Relaxed structures: CaRuO2Se

Hydrostatic pressure was applied to CaRuO2Se. The atoms and the lattice relaxed at each pressure.

CaRuO2Se (P4/mmm), at 5 GPa, spin-polarized, relaxed in PBE (VASP):
{"group": "P4/mmm", "cell": {"a": 3.883, "c": 5.146}, "sites": [["Ca", "1d", 0.5, 0.5, 0.5], ["O", "2f", 0, 0.5, 0], ["Ru", "1a", 0, 0, 0], ["Se", "1b", 0, 0, 0.5]]}

CaRuO2Se (P4/mmm), at 10 GPa, spin-polarized, relaxed in PBE (VASP):
{"group": "P4/mmm", "cell": {"a": 3.853, "c": 5.032}, "sites": [["Ca", "1d", 0.5, 0.5, 0.5], ["O", "2f", 0, 0.5, 0], ["Ru", "1a", 0, 0, 0], ["Se", "1b", 0, 0, 0.5]]}

CaRuO2Se (P4/mmm), at 15 GPa, spin-polarized, relaxed in PBE (VASP):
{"group": "P4/mmm", "cell": {"a": 3.825, "c": 4.949}, "sites": [["Ca", "1d", 0.5, 0.5, 0.5], ["O", "2f", 0, 0.5, 0], ["Ru", "1a", 0, 0, 0], ["Se", "1b", 0, 0, 0.5]]}
